Relaxed structures: MgZnGe2O6

One point defect at a time was put into MgZnGe2O6: Mg vacancy; Zn vacancy; Mg-on-Zn antisite. The perfect cell has 40 atoms. Its lattice was held, and the atoms relaxed.

A neutral Mg vacancy in MgZnGe2O6 (Pmc21), 40-atom cell, spin-polarized, relaxed in PBE (VASP):
39
Lattice="0 5.0554 5.1547 0 -5.0554 5.1547 7.3967 0 0" pbc="T T T"
O 2.352 -0.183 1.112
O 5.045 -0.183 1.112
O 0 -0.67 2.249
Mg 3.698 1.129 2.25
Ge 1.86 -1.28 2.582
Ge 5.536 -1.28 2.582
Zn 0 1.305 2.768
O 3.698 -1.872 2.858
O 2.352 0.288 3.621
O 5.045 0.288 3.621
O 1.414 -2.164 4.201
O 5.983 -2.164 4.201
O 1.38 2.842 4.186
O 6.017 2.842 4.186
O 0 -4.366 4.83
O 0 0.675 4.848
Mg 3.698 -1.15 4.872
Ge 1.898 -3.788 5.107
Ge 5.499 -3.788 5.107
Ge 1.853 1.283 5.144
Ge 5.544 1.283 5.144
Zn 0 3.789 5.34
O 3.698 -3.15 5.377
Zn 0 -1.291 5.418
O 3.698 1.715 5.5
O 2.312 -0.317 6.179
O 5.085 -0.317 6.179
O 1.418 -2.87 6.75
O 5.979 -2.87 6.75
O 1.402 2.2 6.76
O 5.995 2.2 6.76
O 0 -0.76 7.437
Mg 3.698 1.217 7.491
Ge 1.952 -1.284 7.81
Ge 5.445 -1.284 7.81
O 3.698 -1.952 7.922
Zn 0 1.207 7.905
O 2.275 0.364 8.679
O 5.122 0.364 8.679

A neutral Zn vacancy in MgZnGe2O6 (Pmc21), 40-atom cell, spin-polarized, relaxed in PBE (VASP):
39
Lattice="0 5.0554 5.1547 0 -5.0554 5.1547 7.3967 0 0" pbc="T T T"
O 2.365 -0.257 1.042
O 5.032 -0.257 1.042
O 0 -0.866 2.137
Mg 3.698 1.163 2.28
Ge 1.863 -1.238 2.574
Ge 5.534 -1.238 2.574
O 3.698 -1.874 2.846
O 2.356 0.283 3.61
O 5.041 0.283 3.61
O 1.43 -2.151 4.193
O 5.966 -2.151 4.193
O 1.482 2.923 4.263
O 5.915 2.923 4.263
O 0 -4.327 4.799
Mg 3.698 -1.148 4.863
Mg 3.698 3.836 4.879
O 0 0.644 5.002
Ge 1.857 -3.777 5.137
Ge 5.539 -3.777 5.137
Ge 1.807 1.259 5.095
Ge 5.59 1.259 5.095
Zn 0 3.827 5.267
O 3.698 -3.137 5.434
Zn 0 -1.329 5.408
O 3.698 1.842 5.418
O 2.346 -0.287 6.209
O 5.051 -0.287 6.209
O 1.41 -2.813 6.711
O 5.986 -2.813 6.711
O 1.47 2.153 6.804
O 5.927 2.153 6.804
Mg 3.698 1.181 7.411
O 0 -0.707 7.491
Ge 1.848 -1.295 7.748
Ge 5.549 -1.295 7.748
Zn 0 1.263 7.877
O 3.698 -1.913 8.017
O 2.358 0.294 8.766
O 5.039 0.294 8.766

A neutral Mg-on-Zn antisite in MgZnGe2O6 (Pmc21), 40-atom cell, relaxed in PBE (VASP):
40
Lattice="0 5.0554 5.1547 0 -5.0554 5.1547 7.3967 0 0" pbc="T T T"
O 2.342 -0.305 1.017
O 5.055 -0.305 1.017
O 0 -0.667 2.249
Mg 3.698 1.174 2.282
Ge 1.854 -1.266 2.567
Ge 5.543 -1.266 2.567
O 3.698 -1.874 2.864
Mg 0 1.325 2.856
O 2.324 0.316 3.593
O 5.073 0.316 3.593
O 1.442 -2.152 4.213
O 5.955 -2.152 4.213
O 1.38 2.848 4.174
O 6.016 2.848 4.174
O 0 -4.341 4.804
Mg 3.698 -1.194 4.855
O 0 0.689 4.869
Mg 3.698 3.893 4.856
Ge 1.864 -3.774 5.148
Ge 5.532 -3.774 5.148
Ge 1.87 1.27 5.163
Ge 5.527 1.27 5.163
Zn 0 -1.27 5.339
Zn 0 3.814 5.341
O 3.698 -3.173 5.438
O 3.698 1.904 5.439
O 2.365 -0.293 6.184
O 5.032 -0.293 6.184
O 1.424 -2.898 6.778
O 5.972 -2.898 6.778
O 1.433 2.162 6.796
O 5.963 2.162 6.796
O 0 -0.721 7.4
Mg 3.698 1.191 7.45
Ge 1.875 -1.286 7.71
Ge 5.522 -1.286 7.71
Zn 0 1.239 7.901
O 3.698 -1.902 8.023
O 2.352 0.28 8.765
O 5.045 0.28 8.765
